Relaxed structures: InGa5Se5S

One point defect at a time was put into InGa5Se5S: Ga vacancy (site 2 of 5); Se vacancy (site 1 of 5); Se interstitial. The perfect cell has 36 atoms. Its lattice was held, and the atoms relaxed.

InGa5Se5S (Cm), relaxed in r2SCAN+D4:
{"group": "Cm", "cell": {"a": 16.321, "b": 3.775, "c": 11.898, "beta": 125.21}, "sites": [["Ga", "2a", 0.0655, 0, 0.9846], ["Ga", "2a", 0.2433, 0.5, 0.3165], ["Ga", "2a", 0.2627, 0, 0.6783], ["Ga", "2a", 0.3983, 0, 0.647], ["Ga", "2a", 0.4299, 0.5, 0.015], ["In", "2a", 0.1031, 0.5, 0.3567], ["S", "2a", 0.0962, 0, 0.4906], ["Se", "2a", 0.0169, 0, 0.7464], ["Se", "2a", 0.1846, 0.5, 0.0747], ["Se", "2a", 0.258, 0.5, 0.8066], ["Se", "2a", 0.3611, 0, 0.4138], ["Se", "2a", 0.4164, 0, 0.1359]]}

A neutral Ga vacancy (site 2 of 5) in InGa5Se5S (Cm), 36-atom cell, relaxed in r2SCAN+D3(BJ):
35
Lattice="8.1273 -5.658 0.0765 -8.1273 -5.658 -0.0765 -1.2131 -5.658 -9.7265" pbc="T T T"
Ga -2.525 -9.427 -9.714
Ga -2.518 -13.202 -9.586
Ga 5.602 -11.319 -9.638
Se -6.899 -9.419 -8.985
Se 1.31 -7.544 -8.968
Se 1.229 -11.327 -8.909
Se -3.509 -11.282 -8.46
Se -3.501 -7.544 -8.469
Se 4.619 -9.464 -8.384
Ga -7.715 -9.488 -6.664
Ga 0.412 -11.258 -6.587
Ga 0.568 -7.544 -6.635
In -2.01 -7.544 -6.304
In -2.163 -11.405 -6.172
In 5.965 -9.341 -6.096
Se -6.384 -7.544 -5.819
Se 1.793 -9.441 -5.683
Se 1.793 -5.647 -5.683
S -3.046 -9.387 -4.972
S 4.834 -7.544 -4.961
S -3.046 -5.701 -4.972
Ga -6.633 -7.544 -3.479
Ga 0.752 -9.345 -3.439
Ga 0.752 -5.743 -3.439
Ga -1.675 -9.465 -3.093
Ga -1.675 -5.623 -3.093
Se 2.089 -7.544 -2.409
Se -6.03 -5.533 -2.445
Se 2.098 -3.897 -2.368
Se -2.332 -3.594 -2.101
Se 5.795 -5.836 -2.025
Se -2.619 -7.544 -1.9
Ga 1.144 -7.544 -0.132
Ga -6.986 -5.669 -0.129
Ga 1.142 -3.761 -0.053

A neutral Ga vacancy (site 2 of 5) in InGa5Se5S (Cm), 36-atom cell, relaxed in rVV10:
35
Lattice="8.0866 -5.7944 0.105 -8.0866 -5.7944 -0.105 -1.2389 -5.7944 -9.957" pbc="T T T"
Ga -2.593 -9.654 -9.949
Ga -2.559 -13.52 -9.816
Ga 5.493 -11.592 -9.844
Se -6.829 -9.649 -9.231
Se 1.325 -7.726 -9.18
Se 1.258 -11.597 -9.126
Se -3.587 -11.56 -8.659
Se -3.58 -7.726 -8.663
Se 4.499 -9.686 -8.554
Ga -7.666 -9.712 -6.854
Ga 0.578 -7.726 -6.793
Ga 0.42 -11.534 -6.749
In -2.049 -7.726 -6.454
In -2.204 -11.682 -6.329
In 5.883 -9.564 -6.224
Se -6.306 -7.726 -5.979
Se 1.819 -9.668 -5.814
Se 1.819 -5.784 -5.814
S -3.085 -9.62 -5.096
S -3.085 -5.832 -5.096
S 4.789 -7.726 -5.02
Ga -6.612 -7.726 -3.581
Ga 0.763 -9.582 -3.508
Ga 0.763 -5.87 -3.508
Ga -1.716 -9.71 -3.16
Ga -1.716 -5.741 -3.16
Se 2.132 -7.726 -2.469
Se -5.935 -5.674 -2.529
Se 2.152 -3.983 -2.424
Se -2.401 -3.663 -2.153
Se 5.686 -5.994 -2.048
Se -2.668 -7.726 -1.949
Ga -6.935 -5.803 -0.165
Ga 1.179 -7.726 -0.137
Ga 1.152 -3.854 -0.06

A neutral Se vacancy (site 1 of 5) in InGa5Se5S (Cm), 36-atom cell, relaxed in r2SCAN+D3(BJ):
35
Lattice="8.1273 -5.658 0.0765 -8.1273 -5.658 -0.0765 -1.2131 -5.658 -9.7265" pbc="T T T"
Ga -2.515 -13.202 -9.66
Ga -2.441 -9.413 -9.585
Ga 5.686 -11.333 -9.508
Se -6.887 -9.38 -9.116
Se 1.24 -11.366 -9.04
Se 1.31 -7.544 -8.984
Se -3.496 -11.312 -8.429
Se 4.631 -9.434 -8.353
Se -3.535 -7.544 -8.428
Ga -7.546 -9.425 -6.708
Ga 0.581 -11.321 -6.631
Ga 0.578 -7.544 -6.645
In -1.987 -11.322 -6.266
In -1.988 -7.544 -6.295
In 6.14 -9.424 -6.189
Se -6.286 -7.544 -5.759
Se 1.784 -9.393 -5.596
Se 1.784 -5.695 -5.596
S -3.025 -9.426 -4.986
S -3.025 -5.662 -4.986
S 5.089 -7.544 -4.892
Ga -7.306 -7.544 -3.508
Ga 0.788 -9.172 -3.279
Ga 0.788 -5.916 -3.279
Ga -1.676 -9.369 -3.103
Ga 6.523 -7.544 -3.071
Ga -1.676 -5.719 -3.103
Se -6.124 -5.561 -2.53
Se 2.003 -3.869 -2.453
Se -2.775 -7.544 -1.887
Se -2.578 -3.769 -1.906
Se 5.549 -5.661 -1.83
Ga 1.126 -7.544 -0.412
Ga -6.934 -5.66 -0.217
Ga 1.193 -3.77 -0.141

A neutral Se vacancy (site 1 of 5) in InGa5Se5S (Cm), 36-atom cell, relaxed in rVV10:
35
Lattice="8.0866 -5.7944 0.105 -8.0866 -5.7944 -0.105 -1.2389 -5.7944 -9.957" pbc="T T T"
Ga -2.556 -13.52 -9.876
Ga -2.486 -9.642 -9.813
Ga 5.601 -11.604 -9.708
Se -6.818 -9.606 -9.359
Se 1.269 -11.64 -9.254
Se 1.328 -7.726 -9.185
Se -3.575 -11.58 -8.628
Se -3.596 -7.726 -8.626
Se 4.511 -9.666 -8.523
Ga -7.502 -9.652 -6.902
Ga 0.585 -11.594 -6.797
Ga 0.594 -7.726 -6.788
In -2.034 -11.594 -6.42
In -2.022 -7.726 -6.442
In 6.053 -9.652 -6.315
Se -6.22 -7.726 -5.921
Se 1.823 -9.626 -5.727
Se 1.823 -5.826 -5.727
S -3.074 -9.652 -5.109
S -3.074 -5.799 -5.109
S 5.003 -7.726 -4.984
Ga -7.249 -7.726 -3.611
Ga 0.8 -9.434 -3.354
Ga 0.8 -6.018 -3.354
Ga -1.724 -9.606 -3.174
Ga -1.724 -5.846 -3.174
Ga 6.45 -7.726 -3.114
Se -6.024 -5.711 -2.611
Se 2.062 -3.946 -2.506
Se -2.827 -7.726 -1.934
Se -2.643 -3.853 -1.948
Se 5.444 -5.805 -1.843
Ga 1.16 -7.726 -0.473
Ga -6.863 -5.792 -0.248
Ga 1.223 -3.866 -0.143

A neutral Se interstitial in InGa5Se5S (Cm), 36-atom cell, relaxed in r2SCAN+D3(BJ):
37
Lattice="8.1273 -5.658 0.0765 -8.1273 -5.658 -0.0765 -1.2131 -5.658 -9.7265" pbc="T T T"
Ga -2.489 -13.209 -9.669
Ga 5.638 -11.378 -9.596
Ga -2.523 -9.449 -9.6
Se -6.908 -9.444 -9.096
Se 1.344 -7.591 -9.107
Se 1.205 -11.31 -8.967
Se -3.661 -11.376 -8.613
Se -3.62 -7.557 -8.472
Se 4.612 -9.466 -8.422
Ga -7.642 -9.397 -6.763
Ga 0.604 -7.517 -6.811
Ga 0.3 -11.365 -6.675
In -1.917 -7.198 -6.533
In -2.301 -11.473 -6.382
In 6.064 -9.448 -6.222
Se -6.425 -7.497 -5.824
Se 1.596 -9.462 -5.709
Se 1.69 -5.638 -5.701
Se -4.091 -9.912 -5.229
S -1.97 -9.149 -4.972
S -3.132 -5.667 -5.006
S 4.956 -7.694 -4.883
Ga -7.382 -7.522 -3.555
Ga 0.724 -5.701 -3.416
Ga 1.001 -9.403 -3.29
Ga -1.71 -5.711 -3.168
Ga 6.449 -7.538 -3.126
Ga -1.351 -9.372 -2.792
Se -5.986 -5.738 -2.552
Se 1.917 -3.779 -2.463
Se 2.177 -7.445 -2.445
Se -2.696 -7.575 -1.916
Se 5.496 -5.622 -1.906
Se -2.613 -3.769 -1.943
Ga -6.953 -5.714 -0.28
Ga 1.157 -7.529 -0.198
Ga 1.106 -3.784 -0.148

A neutral Se interstitial in InGa5Se5S (Cm), 36-atom cell, relaxed in rVV10:
37
Lattice="8.0866 -5.7944 0.105 -8.0866 -5.7944 -0.105 -1.2389 -5.7944 -9.957" pbc="T T T"
Ga -2.546 -13.534 -9.898
Ga 5.532 -11.651 -9.803
Ga -2.583 -9.678 -9.832
Se -6.85 -9.674 -9.333
Se 1.357 -7.779 -9.33
Se 1.218 -11.582 -9.177
Se -3.738 -11.657 -8.82
Se -3.701 -7.741 -8.672
Se 4.476 -9.697 -8.601
Ga -7.625 -9.618 -6.955
Ga 0.611 -7.719 -6.98
Ga 0.314 -11.626 -6.82
In -1.958 -7.364 -6.691
In -2.335 -11.758 -6.547
In 5.952 -9.676 -6.353
Se -6.36 -7.685 -5.987
Se 1.666 -9.688 -5.847
Se 1.678 -5.774 -5.832
Se -4.07 -10.132 -5.355
S -1.904 -9.345 -5.09
S -3.187 -5.804 -5.125
S 4.864 -7.877 -4.979
Ga -7.329 -7.71 -3.66
Ga 0.723 -5.839 -3.482
Ga 1.051 -9.632 -3.365
Ga 6.374 -7.722 -3.173
Ga -1.754 -5.845 -3.233
Ga -1.347 -9.594 -2.853
Se -5.896 -5.888 -2.631
Se 2.223 -7.615 -2.491
Se 1.962 -3.875 -2.521
Se -2.747 -7.769 -1.968
Se -2.686 -3.856 -1.99
Se 5.403 -5.749 -1.94
Ga -6.902 -5.85 -0.311
Ga 1.173 -7.714 -0.195
Ga 1.118 -3.881 -0.16

A neutral Se interstitial in InGa5Se5S (Cm), 36-atom cell, relaxed in r2SCAN+D4:
37
Lattice="8.1604 -5.6618 0.0731 -8.1604 -5.6618 -0.0731 -1.2139 -5.6618 -9.7327" pbc="T T T"
Ga -2.488 -13.217 -9.675
Ga 5.672 -11.384 -9.604
Ga -2.522 -9.455 -9.606
Se -6.937 -9.45 -9.098
Se 1.345 -7.595 -9.111
Se 1.206 -11.318 -8.972
Se -3.659 -11.382 -8.62
Se -3.619 -7.561 -8.477
Se 4.645 -9.471 -8.431
Ga -7.672 -9.403 -6.764
Ga 0.603 -7.522 -6.813
Ga 0.299 -11.375 -6.679
In -1.919 -7.206 -6.534
In -2.304 -11.479 -6.384
In 6.098 -9.453 -6.23
Se -6.457 -7.502 -5.824
Se 1.595 -9.47 -5.713
Se 1.691 -5.642 -5.704
Se -4.115 -9.929 -5.234
S -1.995 -9.16 -4.977
S -3.13 -5.668 -5.009
S 4.992 -7.7 -4.889
Ga -7.413 -7.528 -3.553
Ga 0.727 -5.704 -3.417
Ga 0.996 -9.409 -3.295
Ga -1.709 -5.713 -3.169
Ga 6.484 -7.543 -3.13
Ga -1.359 -9.378 -2.801
Se -6.021 -5.739 -2.551
Se 1.922 -3.781 -2.465
Se 2.176 -7.453 -2.448
Se -2.696 -7.578 -1.916
Se 5.529 -5.627 -1.909
Se -2.613 -3.771 -1.943
Ga -6.983 -5.716 -0.276
Ga 1.16 -7.535 -0.199
Ga 1.109 -3.786 -0.149
